Relaxed structures: Ga4AlN5

In Ga4AlN5, a fraction x of the N atoms was replaced by As. Every composition used one cell of 10 atoms with 5 of these sites, and the atoms and the lattice relaxed.

Ga4AlN5 (I-4), relaxed in LDA (CP2K):
{"group": "I-4", "cell": {"a": 7.033, "c": 4.449}, "sites": [["Al", "2d", 0, 0.5, 0.75], ["Ga", "8g", 0.1006, 0.2013, 0.2502], ["N", "2a", 0, 0, 0], ["N", "8g", 0.0969, 0.6952, 0.5074]]}

Ga4AlAs2N3 (P1), relaxed in r2SCAN (our DFT code):
10
Lattice="-3.8584 3.8477 2.4753 3.8402 -3.8543 2.4571 3.9329 3.9288 -2.4859" pbc="T T T"
Ga 2.274 2.822 -1.219
N 3.082 1.433 -0.034
As 1.527 4.693 0.008
Ga 4.696 2.358 0.757
Ga 1.738 0.912 1.405
Al -0.174 3.755 1.424
N 2.396 -0.632 2.502
N 0.772 2.383 2.455
As -3.798 3.826 2.464
Ga -0.679 1.873 3.728

Ga4AlAs2N3 (P1), relaxed in LDA (CP2K):
10
Lattice="-3.8225 3.8164 2.4574 3.8048 -3.8239 2.4412 3.9076 3.9091 -2.4693" pbc="T T T"
Ga 2.26 2.81 -1.208
N 3.056 1.426 -0.032
As 1.513 4.673 0.013
Ga 4.665 2.346 0.736
Ga 1.727 0.913 1.398
Al -0.172 3.727 1.418
N 0.771 2.369 2.435
As -3.757 3.785 2.445
N 2.38 -0.623 2.486
Ga -0.667 1.857 3.703

Ga4AlAs3N2 (C2), relaxed in PBEsol (our DFT code):
{"group": "C2", "cell": {"a": 11.323, "b": 5.179, "c": 8.101, "beta": 133.98}, "sites": [["Al", "2b", 0, 0.8432, 0.5], ["As", "2a", 0, 0.9998, 0], ["As", "4c", 0.0896, 0.5048, 0.7787], ["Ga", "4c", 0.1405, 0.2531, 0.3507], ["Ga", "4c", 0.2145, 0.6971, 0.1405], ["N", "4c", 0.1911, 0.9985, 0.5808]]}

Ga4AlAs3N2 (C2), relaxed in LDA (CP2K):
{"group": "C2", "cell": {"a": 11.259, "b": 5.146, "c": 8.06, "beta": 134.05}, "sites": [["Al", "2b", 0, 0.8424, 0.5], ["As", "2a", 0, 0.9992, 0], ["As", "4c", 0.0895, 0.5056, 0.7785], ["Ga", "4c", 0.1399, 0.2529, 0.3498], ["Ga", "4c", 0.2148, 0.6977, 0.1404], ["N", "4c", 0.1906, 0.998, 0.5807]]}

Ga4AlAs4N (P1), relaxed in PBEsol (our DFT code):
10
Lattice="-4.2657 4.2622 2.704 4.2685 -4.2644 2.7118 4.2667 4.2654 -2.7075" pbc="T T T"
Ga 2.677 3.183 -1.118
N 3.422 1.687 -0.013
As 1.604 5.085 -0.004
As 0.022 8.432 0.002
Ga 1.931 0.965 1.124
Ga 4.907 2.433 1.114
Al -0.142 4.531 1.619
As 2.557 -0.766 2.726
As 0.949 2.594 2.685
Ga -0.847 1.7 4.048

Ga4AlAs4N (P1), relaxed in LDA (CP2K):
10
Lattice="-4.2378 4.2328 2.6843 4.2408 -4.2364 2.6948 4.2405 4.2392 -2.69" pbc="T T T"
Ga 2.659 3.166 -1.114
N 3.403 1.673 -0.016
As 1.593 5.051 -0.001
As 0.023 8.377 -0.002
Ga 1.916 0.956 1.118
Ga 4.882 2.417 1.107
Al -0.14 4.5 1.605
As 2.543 -0.76 2.71
As 0.941 2.58 2.664
Ga -0.84 1.689 4.02
